Ag2PdBr4 (Immm)

This crystal was derived from K2PdF4 (C2/m) by replacing K by Na, then replacing Na by Ag, then replacing F by Br.

Our DFT code relaxed the cell in r2SCAN, with our DFT code's soft PAW datasets, plane waves to 500 eV, Gaussian smearing of 0.02 eV. That geometry also served for the hybrid HSE06 (our DFT code). A copy was also relaxed with PBEsol (our DFT code).

Computing times, on virtual CPUs of a shared AMD EPYC server
Method | k-points | One run
r2SCAN (our DFT code) | 6×6×6 | 56 s on 1 CPU
PBEsol (our DFT code) | 6×6×6 | 36 s on 1 CPU
r2SCAN (our DFT code, second run) | 6×6×6 | 30 s on 1 CPU
HSE06 (our DFT code) | 4×4×4 | 41 s on 2 CPUs
RS-DDH (VASP) | 3×3×3 | not given
PBEsol+DMFT (w2dynamics) | 8×8×8 | not given
One run is the wall time to compute the 7-atom cell from scratch, at fixed geometry with those k-points, plus any analysis of its bands, orbitals and charges, which differs between methods. One run of RS-DDH (VASP) leaves out the run for its permittivity. Semilocal runs correct the energies, forces and stresses of HSE06 (our DFT code) for a coarse k-mesh, and a single run's time leaves them out. DMFT's k-points and times are for primitive cells, which can have fewer atoms, and one run covers its bands and all the iterations of its loop.

A machine-learned potential finds that this structure, once disturbed, distorts and gains at least 19 meV per atom. The formation energy's elemental references include the Br2 molecule. The HSE06 k-mesh is coarse, which can put its gap about 0.05 eV off.

The crystal is orthorhombic (Immm). Its primitive cell in POSCAR format:
Ag2PdBr4
1.0
6.9222 -3.5677 -0.6881
6.9222 3.5677 -0.6881
-0.8014 0 3.9936
Br Ag Pd
4 2 1
Direct
0.8932 0.372 0.1326
0.1068 0.628 0.8674
0.628 0.1068 0.8674
0.372 0.8932 0.1326
0.3132 0.3132 0.3132
0.6868 0.6868 0.6868
0 0 0

Ag has 6 Br at 2.85 to 2.95 Å; Pd has 4 Br at 2.46 Å.

At 0 K, r2SCAN finds no imaginary vibration at the zone centre, though PBEsol finds it unstable against strain.

Property | r2SCAN | HSE06 | PBEsol
Band gap (eV) | 0.78 | 1.74 | 0.47
Formation energy (eV/atom) | −0.493 | n/a | −0.372
Volume per atom (Å³) | 27.62 | n/a | 26.29
Harmonic-mean electron mass (m_e) | 0.733 | n/a | 0.626
Highest TO phonon at Γ (cm⁻¹) | 244 | n/a | 253

In r2SCAN the gap is indirect; the valence edge is mainly Br p, Pd d and Ag d; the conduction edge is mainly Br p and Pd d. GAM in the program VASP disagrees on the volume per atom, giving 31.06 Å³. Dynamical mean-field theory (PBEsol+DMFT in w2dynamics; U = 5.2 eV and J = 0.7 eV on Pd d; a static U of 3 eV on Br p) describes the paramagnet at 600 K. Such results depend on U and J, and a gap is typically 0.6 eV off. The paramagnet is an insulator, whose states are 10% Pd d just below the gap and 35% just above. It has a gap of about 0.5 eV and no large unscreened d moment.